Orthorhombic MnFe2O3 from first principles

The starting structure is Materials Project mp-761716.

Method
VASP relaxed the atoms and the lattice in PBE+U, with PBE PAW potentials (O, Mn_pv, Fe_pv), a 520 eV cutoff, Gaussian smearing of 0.05 eV, U = 3.9 eV on Mn d, U = 5.3 eV on Fe d and 5×5×2 k-points along the computed cell's own vectors. r2SCAN was run once at that geometry, with no U, from the same starting spins. The spins are collinear and spin–orbit coupling is left out, so no moment has an orbital part. An atom's moment is the part within a sphere round it, so the atoms' moments needn't add up to the cell's. In a test, such moments on V to Ni lay typically 0.2 to 0.4 μB from measured ordered moments. In a test, a search of spin orders like the one below ended with antiparallel spins for three in four known antiferromagnets, and with parallel ones for seven in eight ferromagnets.

Computing times, on virtual CPUs of a shared Intel Xeon server
Method | k-points | Work | Runs | Total CPU time
PBE+U (VASP) | 5×5×2 | 1 cell of 24 atoms, relaxed | 12 | 23 h
r2SCAN (VASP) | 5×5×2 | 1 cell of 24 atoms, fixed geometry | 1 | 2.5 h
A total includes any relaxation, mostly from another method's geometry, and further runs for band edges, spin states, other properties or references, whose cells and meshes can differ.

The PBE+U formation energy is against the pure elements, each relaxed by the same method but with no U on Mn or Fe. It includes the fitted corrections of Wang et al. (2021) that the Materials Project uses: −0.687 eV for each O, −1.668 eV for each Mn and −2.256 eV for each Fe. In a test on known compounds, such values lay typically 0.05 eV per atom from measured enthalpies, and over 0.18 in one case of ten. It doesn't show whether the crystal is stable against other compounds.

Results
Net spin moment of the 24-atom cell: PBE+U gives 0.00 μB, r2SCAN gives 0.00 μB
Formation energy: PBE+U gives −1.628 eV/atom
Volume: PBE+U gives 10.93 Å³ per atom

In PBE+U the state given has antiparallel spins that cancel, and a gap at the computed k-points. Its spins started with sizes of 5 μB on Mn and 5 μB on Fe. The cell was doubled to hold this order. The crystal was first relaxed from a start with parallel spins, and one other pattern of signs was then tried at that geometry. That lay 176 meV per atom of Fe or Mn below the first state, so it was relaxed in its turn and is the one given. The first had parallel spins, with a net moment of 52.04 μB for this cell. An order that wasn't tried may lie lower. The relaxation kept the symmetry of the atoms and their starting spins. Any distortions of under 0.02 Å were then averaged out.

Structure
The crystal is orthorhombic (Cmmm). Its 24-atom cell in JSON:
{"lattice_angstrom": [[0.0, 0.0, -4.5247], [-4.5259, 0.0, 0.0], [0.0, 12.8128, 0.0]], "species": ["O", "O", "O", "O", "O", "O", "O", "O", "O", "O", "O", "O", "Mn", "Mn", "Mn", "Mn", "Fe", "Fe", "Fe", "Fe", "Fe", "Fe", "Fe", "Fe"], "fractional": [[0.5, 0.5, 0.8319], [0.0, 0.5, 0.3371], [0.5, 0.5, 0.1681], [0.0, 0.5, 0.6629], [0.0, 0.5, 0.0], [0.5, 0.0, 0.0], [0.5, 0.0, 0.3319], [0.0, 0.0, 0.8371], [0.5, 0.0, 0.6681], [0.0, 0.0, 0.1629], [0.0, 0.0, 0.5], [0.5, 0.5, 0.5], [0.0, 0.5, 0.8334], [0.0, 0.5, 0.1666], [0.0, 0.0, 0.3334], [0.0, 0.0, 0.6666], [0.5, 0.5, 0.3346], [0.5, 0.5, 0.6654], [0.0, 0.0, 0.0], [0.5, 0.5, 0.0], [0.5, 0.0, 0.8346], [0.5, 0.0, 0.1654], [0.0, 0.5, 0.5], [0.5, 0.0, 0.5]]}

Spin moments in μB, in the same order of atoms:
PBE+U: 0.03 −0.03 0.03 −0.03 −0.03 −0.02 −0.03 0.03 −0.03 0.03 0.03 0.02 4.61 4.61 −4.61 −4.61 −3.76 −3.76 −3.74 −3.75 3.76 3.76 3.74 3.75
r2SCAN: 0.04 −0.04 0.04 −0.04 −0.08 −0.03 −0.04 0.04 −0.04 0.04 0.08 0.03 4.51 4.51 −4.51 −4.51 −3.65 −3.65 −3.69 −3.60 3.65 3.65 3.69 3.60